Relaxed structures: Nb2MnPd9

One point defect at a time was put into Nb2MnPd9: Mn-on-Pd antisite (site 3 of 4); Nb-on-Pd antisite (site 4 of 4). The perfect cell has 24 atoms. Its lattice was held, and the atoms relaxed.

A neutral Mn-on-Pd antisite (site 3 of 4) in Nb2MnPd9 (P4/mmm), 24-atom cell, spin-polarized, relaxed in r2SCAN:
{"group": "I4mm", "cell": {"a": 5.555, "c": 23.619}, "sites": [["Mn", "2a", 0, 0, 0.1694], ["Mn", "4b", 0, 0.5, 0], ["Nb", "4b", 0, 0.5, 0.1631], ["Nb", "4b", 0, 0.5, 0.3365], ["Pd", "2a", 0, 0, 0.0002], ["Pd", "2a", 0, 0, 0.3319], ["Pd", "2a", 0, 0, 0.4999], ["Pd", "2a", 0, 0, 0.6677], ["Pd", "2a", 0, 0, 0.8324], ["Pd", "8c", 0.2494, 0.2494, 0.7498], ["Pd", "8c", 0.2495, 0.2495, 0.0851], ["Pd", "8c", 0.25, 0.25, 0.4149]]}

A neutral Mn-on-Pd antisite (site 3 of 4) in Nb2MnPd9 (P4/mmm), 24-atom cell, spin-polarized, relaxed in PBEsol:
{"group": "I4mm", "cell": {"a": 5.514, "c": 23.396}, "sites": [["Mn", "2a", 0, 0, 0.1686], ["Mn", "4b", 0, 0.5, 0.0004], ["Nb", "4b", 0, 0.5, 0.1632], ["Nb", "4b", 0, 0.5, 0.3363], ["Pd", "2a", 0, 0, 0.0001], ["Pd", "2a", 0, 0, 0.3323], ["Pd", "2a", 0, 0, 0.5001], ["Pd", "2a", 0, 0, 0.6673], ["Pd", "2a", 0, 0, 0.8325], ["Pd", "8c", 0.2491, 0.2491, 0.0849], ["Pd", "8c", 0.2493, 0.2493, 0.2493], ["Pd", "8c", 0.25, 0.25, 0.4155]]}

A neutral Nb-on-Pd antisite (site 4 of 4) in Nb2MnPd9 (P4/mmm), 24-atom cell, spin-polarized, relaxed in r2SCAN:
24
Lattice="-3.9276 3.9276 0 -3.9276 -3.9276 0 0 -3.9276 11.8093" pbc="T T T"
Nb -3.928 -1.964 1.968
Pd -5.891 0 1.988
Pd -1.964 0 1.988
Pd -3.928 1.964 2.009
Nb -3.928 -3.929 3.867
Nb -3.928 0.001 3.867
Pd -5.877 -1.964 3.986
Pd -1.978 -1.964 3.986
Pd -3.928 -5.891 5.946
Pd -5.891 -3.928 5.936
Pd -1.964 -3.928 5.936
Pd -3.928 -1.964 5.931
Pd -5.885 -1.964 7.846
Pd -1.97 -1.964 7.846
Nb -3.928 -3.94 7.948
Nb -3.928 0.013 7.948
Pd -3.928 -5.891 9.796
Pd -5.891 -3.928 9.798
Pd -1.964 -3.928 9.798
Pd -3.928 -1.964 9.782
Pd -5.846 -5.891 11.793
Pd -2.009 -5.891 11.793
Mn -3.928 -3.853 11.788
Mn -3.928 -0.075 11.788

A neutral Nb-on-Pd antisite (site 4 of 4) in Nb2MnPd9 (P4/mmm), 24-atom cell, spin-polarized, relaxed in PBEsol:
24
Lattice="-3.8992 3.8992 0 -3.8992 -3.8992 0 0 -3.8992 11.6978" pbc="T T T"
Nb -3.899 -1.95 1.892
Pd -5.849 0 1.956
Pd -1.95 0 1.956
Pd -3.899 1.95 1.976
Nb -3.899 -3.906 3.831
Nb -3.899 0.007 3.831
Pd -5.827 -1.95 3.933
Pd -1.971 -1.95 3.933
Pd -3.899 -5.849 5.879
Pd -5.849 -3.899 5.875
Pd -1.95 -3.899 5.875
Pd -3.899 -1.95 5.873
Pd -5.846 -1.95 7.782
Pd -1.952 -1.95 7.782
Nb -3.899 -3.909 7.878
Nb -3.899 0.01 7.878
Pd -3.899 -5.849 9.728
Pd -5.849 -3.899 9.723
Pd -1.95 -3.899 9.723
Pd -3.899 -1.95 9.707
Pd -5.837 -5.849 11.684
Pd -1.962 -5.849 11.684
Mn -3.899 -3.858 11.695
Mn -3.899 -0.042 11.695
